Relaxed structures: FeGeSi

Biaxial strain was applied to FeGeSi in the (001) plane. Positive strain is tensile. Indices refer to the conventional cell of the ordered crystal (Cmmm). On the tetragonal axes of the simpler crystal in which Si and Ge aren't told apart, (001) is of the type {110}. The atoms and the rest of the lattice relaxed, so that the only stress is the imposed one.

FeGeSi (Cmmm), -1% biaxial strain in the (001) plane, spin-polarized, relaxed in PBEsol (GPAW):
{"group": "Cmmm", "cell": {"a": 4.747, "b": 7.961, "c": 8.123}, "sites": [["Fe", "8m", 0.25, 0.25, 0.2585], ["Ge", "4i", 0, 0.1577, 0], ["Ge", "4l", 0, 0.5, 0.1628], ["Si", "4j", 0, 0.3443, 0.5], ["Si", "4k", 0, 0, 0.3521]]}

FeGeSi (Cmmm), -2% biaxial strain in the (001) plane, spin-polarized, relaxed in PBEsol (GPAW):
{"group": "Cmmm", "cell": {"a": 4.699, "b": 7.88, "c": 8.171}, "sites": [["Fe", "8m", 0.25, 0.25, 0.2587], ["Ge", "4i", 0, 0.1582, 0], ["Ge", "4l", 0, 0.5, 0.1622], ["Si", "4j", 0, 0.3437, 0.5], ["Si", "4k", 0, 0, 0.3529]]}

FeGeSi (Cmmm), -3% biaxial strain in the (001) plane, spin-polarized, relaxed in PBEsol (GPAW):
{"group": "Cmmm", "cell": {"a": 4.652, "b": 7.8, "c": 8.221}, "sites": [["Fe", "8m", 0.25, 0.25, 0.259], ["Ge", "4i", 0, 0.1588, 0], ["Ge", "4l", 0, 0.5, 0.1616], ["Si", "4j", 0, 0.3431, 0.5], ["Si", "4k", 0, 0, 0.3538]]}

FeGeSi (Cmmm), -3% biaxial strain in the (001) plane, other dimensions held, spin-polarized, relaxed in PBEsol (GPAW):
{"group": "Cmmm", "cell": {"a": 4.652, "b": 7.8, "c": 8.076}, "sites": [["Fe", "8m", 0.25, 0.25, 0.2582], ["Ge", "4i", 0, 0.1581, 0], ["Ge", "4l", 0, 0.5, 0.1616], ["Si", "4j", 0, 0.3437, 0.5], ["Si", "4k", 0, 0, 0.3527]]}
